Relaxed structures: TlMgSbBr6

The Mg and Sb atoms of TlMgSbBr6 were arranged in different patterns on the sites that they share. All patterns used one cell of 18 atoms with 4 of these sites, and the atoms and the lattice relaxed.

TlMgSbBr6 (P312), relaxed in SCAN+rVV10 (VASP):
{"group": "P312", "cell": {"a": 7.08, "c": 7.001}, "sites": [["Br", "6l", 0.0296, 0.3178, 0.2738], ["Mg", "1b", 0, 0, 0.5], ["Sb", "1d", "1/3", "2/3", 0.5], ["Tl", "1e", "2/3", "1/3", 0]]}

TlMgSbBr6 (P-31c), relaxed in PBEsol (VASP):
{"group": "P-31c", "cell": {"a": 7.042, "c": 14.212}, "sites": [["Br", "12i", 0.0145, 0.3755, 0.1389], ["Mg", "2c", "1/3", "2/3", 0.25], ["Sb", "2d", "1/3", "2/3", 0.75], ["Tl", "2b", 0, 0, 0]]}

TlMgSbBr6 (P-31c), relaxed in r2SCAN (VASP):
{"group": "P-31c", "cell": {"a": 7.098, "c": 14.479}, "sites": [["Br", "12i", 0.0144, 0.3756, 0.1409], ["Mg", "2c", "1/3", "2/3", 0.25], ["Sb", "2d", "1/3", "2/3", 0.75], ["Tl", "2b", 0, 0, 0]]}

TlMgSbBr6 (P-31c), relaxed in SCAN+rVV10 (VASP):
{"group": "P-31c", "cell": {"a": 7.083, "c": 13.97}, "sites": [["Br", "12i", 0.0155, 0.3794, 0.1365], ["Mg", "2c", "1/3", "2/3", 0.25], ["Sb", "2d", "1/3", "2/3", 0.75], ["Tl", "2b", 0, 0, 0]]}

TlMgSbBr6 (P-31m), relaxed in PBEsol (VASP) (doubtful: it relaxed to a cell whose proportions differ from the given one's by over 8%):
{"group": "P-31m", "cell": {"a": 7.01, "c": 14.623}, "sites": [["Br", "6k", 0, 0.3521, 0.3872], ["Br", "6k", 0, 0.3795, 0.8951], ["Mg", "2c", "1/3", "2/3", 0], ["Sb", "2d", "1/3", "2/3", 0.5], ["Tl", "2e", 0, 0, 0.203]]}

TlMgSbBr6 (P-31m), relaxed in r2SCAN (VASP):
{"group": "P-31m", "cell": {"a": 7.075, "c": 14.802}, "sites": [["Br", "6k", 0, 0.3539, 0.3884], ["Br", "6k", 0, 0.3808, 0.8962], ["Mg", "2c", "1/3", "2/3", 0], ["Sb", "2d", "1/3", "2/3", 0.5], ["Tl", "2e", 0, 0, 0.2021]]}

TlMgSbBr6 (P-31m), relaxed in SCAN+rVV10 (VASP) (doubtful: it relaxed to a cell whose proportions differ from the given one's by over 8%):
{"group": "P-31m", "cell": {"a": 7.052, "c": 14.052}, "sites": [["Br", "6k", 0, 0.3552, 0.3814], ["Br", "6k", 0, 0.3854, 0.8904], ["Mg", "2c", "1/3", "2/3", 0], ["Sb", "2d", "1/3", "2/3", 0.5], ["Tl", "2e", 0, 0, 0.206]]}
